Crystal record: Sc2Co2SnSi (Fmm2)

Sc2Co2SnSi was derived from ScCoSn (Fmmm; itself made from Sc2Co by substitution) by replacing 50% of the Sn by Si in an ordered pattern.

We optimised the atoms and lattice with plane-wave PBE in VASP, keeping the symmetry. For comparison we relaxed it with the machine-learned potential PET-OMat-S.

Computing times, on virtual CPUs of a shared server
Method | k-points | One run
PBE (VASP) | 8×8×8 | 2.4 min on 4 CPUs
PET-OMat-S | n/a | under 1 s on 1 CPU
One run is the wall time to compute the 6-atom cell from scratch, at fixed geometry with those k-points, plus any analysis of its bands, orbitals and charges, which differs between methods.

A machine-learned potential finds that this structure, once disturbed, distorts and gains at least 83 meV per atom. The density of states is a broadened average over interpolated bands, and can be 20% or more from the value at the Fermi level itself. The spins were started parallel, and another order may lie lower.

Property | Method and value
Formation energy (eV/atom) | PBE gives −0.284, PET-OMat-S gives −0.293
Spin moment per atom (μB) | PBE gives 0.02
Volume per atom (Å³) | PBE gives 16.33, PET-OMat-S gives 16.36
Density of states within 0.4 eV of E_F (states/eV per atom) | PBE gives 0.92

It has no band gap in PBE, and the states at the Fermi level are mainly Co d and Sc d.

At 0 K, PET-OMat-S finds it unstable against strain.

The crystal is orthorhombic (Fmm2). Its primitive cell in JSON:
{"lattice_angstrom": [[0.0, 4.0565, 4.5446], [2.6573, 0.0, 4.5446], [2.6573, 4.0565, 0.0]], "species": ["Sc", "Sc", "Co", "Co", "Si", "Sn"], "fractional": [[0.3208, 0.6835, 0.3165], [0.6835, 0.3208, 0.6792], [0.2399, 0.2399, 0.2601], [0.7399, 0.7399, 0.7601], [0.1731, 0.1731, 0.8269], [0.8429, 0.8429, 0.1571]]}